Crystal record: BaSrInGaO5 (Cm)

BaSrInGaO5 was modelled from Ba2InGaO5 (Ima2) by replacing 50% of the Ba by Sr in an ordered pattern.

How was it computed?
We optimised the atoms and lattice with plane-wave PBEsol in VASP, keeping the symmetry. We then ran the hybrid HSE06 (VASP) on the result. For comparison we relaxed it with the machine-learned potential MACE-MPA-0.

Computing times, on virtual CPUs of a shared Intel Xeon server
Method | k-points | One run
PBEsol (VASP) | 4×4×4 | 3.3 min on 6 CPUs
r2SCAN (VASP) | 4×4×4 | 5.3 min on 6 CPUs
rMS-RPBEl (VASP) | 4×4×4 | 5.1 min on 6 CPUs
B3LYP (VASP) | 2×2×2 | 4.4 min on 16 CPUs
HSE06 (VASP) | 2×2×2 | 4.6 min on 16 CPUs
MACE-MPA-0 | n/a | under 1 s on 1 CPU
One run is the wall time to compute the 18-atom cell from scratch, at fixed geometry with those k-points, plus any analysis of its bands, orbitals and charges, which differs between methods.

Where are the atoms?
data_BaSrInGaO5
_symmetry_space_group_name_H-M 'Cm'
_symmetry_Int_Tables_number 8
_cell_length_a 8.418
_cell_length_b 15.329
_cell_length_c 5.834
_cell_angle_alpha 90
_cell_angle_beta 133.82
_cell_angle_gamma 90
loop_
_atom_site_label
_atom_site_fract_x
_atom_site_fract_y
_atom_site_fract_z
O1 0.5628 0 0.0008
O2 0.4198 0 0.344
O3 0.0029 0.2622 0.0012
O4 0.4912 0.2354 0.4834
O5 0.1851 0.1043 0.4738
O6 0.3307 0.3976 0.603
Ga1 0.678 0 0.4148
Ga2 0.3202 0 0.5554
In1 0.2505 0.2503 0.5011
Sr1 0.2328 0.1368 0.9733
Ba1 0.2663 0.3671 0.0127

What does the calculation predict?
Property | Method and value
Band gap (eV) | PBEsol gives 1.58, HSE06 gives 3.04
Formation energy (eV/atom) | PBEsol gives −2.326, MACE-MPA-0 gives −2.357
Volume per atom (Å³) | PBEsol gives 15.09, MACE-MPA-0 gives 15.84
Bulk modulus (GPa) | MACE-MPA-0 gives 95

In PBEsol the gap is direct; the valence edge is mainly O p; the conduction edge is mainly In s and O s.

What is known of its stability?
At 0 K, MACE-MPA-0 finds no imaginary vibration in a supercell of 72 atoms. Its PBEsol energy of mixing from Ba2InGaO5 and Sr2InGaO5 in the Ima2 structure is +9 meV/atom.